Relaxed structures: SnO

Shear strain was applied to SnO between [001] and [100]. The strain is the decrease of the right angle between them, in hundredths of a radian. Only the atoms relaxed in the strained cells.

SnO (Pmn21), +1.8% shear strain between [001] and [100], relaxed in PBE+D3(BJ) (VASP):
{"group": "Pc", "cell": {"a": 3.351, "b": 5.724, "c": 5.071, "beta": 130.32}, "sites": [["O", "2a", 0.7224, 0.1182, 0.2195], ["Sn", "2a", 0.5276, 0.2356, 0.5305]]}

SnO (Pmn21), +3.6% shear strain between [001] and [100], relaxed in PBE+D3(BJ) (VASP):
{"group": "Pc", "cell": {"a": 3.352, "b": 5.724, "c": 5.026, "beta": 129.73}, "sites": [["O", "2a", 0.725, 0.1183, 0.2193], ["Sn", "2a", 0.525, 0.2356, 0.5307]]}

SnO (Pmn21), +5.4% shear strain between [001] and [100], relaxed in PBE+D3(BJ) (VASP):
{"group": "Pc", "cell": {"a": 3.352, "b": 5.724, "c": 4.98, "beta": 129.14}, "sites": [["O", "2a", 0.7274, 0.1185, 0.2188], ["Sn", "2a", 0.5226, 0.2356, 0.5312]]}
